Orthorhombic MgHfTiO5 from first principles

The starting structure is that of MgTi2O5 (Cmcm), with 1/2 of the Ti replaced by Hf in one ordered arrangement.

Method
VASP relaxed the cell in PBEsol, with PBE PAW potentials (O, Mg, Ti_sv, Hf_pv), a 520 eV cutoff, Gaussian smearing of 0.02 eV. A copy was also relaxed with the machine-learned potential SevenNet-0.

Computing times, on virtual CPUs of a shared server
Method | k-points | One run
PBEsol (VASP) | 3×7×7 | 3.8 min on 4 CPUs
SevenNet-0 | n/a | under 1 s on 1 CPU
One run is the wall time to compute the 16-atom cell from scratch, at fixed geometry with those k-points, plus any analysis of its bands, orbitals and charges, which differs between methods.

In PBEsol, the valence edge lies off the points of symmetry and was only roughly located, which at times puts the hole mass 10% or more off.

Structure
data_MgHfTiO5
_symmetry_space_group_name_H-M 'Amm2'
_symmetry_Int_Tables_number 38
_cell_length_a 10.161
_cell_length_b 3.854
_cell_length_c 9.98
_cell_angle_alpha 90
_cell_angle_beta 90
_cell_angle_gamma 90
loop_
_atom_site_label
_atom_site_fract_x
_atom_site_fract_y
_atom_site_fract_z
O1 0.3204 0 0.3129
O2 0.1914 0 0.6935
O3 0.3701 0 0.0402
O4 0.1434 0 0.9451
O5 0.5 0 0.779
O6 0 0 0.223
Mg1 0.5 0 0.1967
Mg2 0 0 0.811
Ti1 0.3212 0 0.8664
Hf1 0.1877 0 0.1371

Hf has 6 O at 1.97 to 2.21 Å; Mg has 6 O at 1.98 to 2.27 Å; Ti has 6 O at 1.80 to 2.17 Å.

Properties
Property | PBEsol | SevenNet-0
Band gap (eV) | 3.07 | n/a
Formation energy (eV/atom) | −3.255 | −3.184
Volume per atom (Å³) | 12.21 | 12.62
Bulk modulus (GPa) | n/a | 149
Harmonic-mean hole mass (m_e) | 3.01 | n/a

In PBEsol the gap is indirect; the valence edge is mainly O p; the conduction edge is mainly Ti d.

Stability
At 0 K, SevenNet-0 finds no imaginary vibration in a supercell of 64 atoms.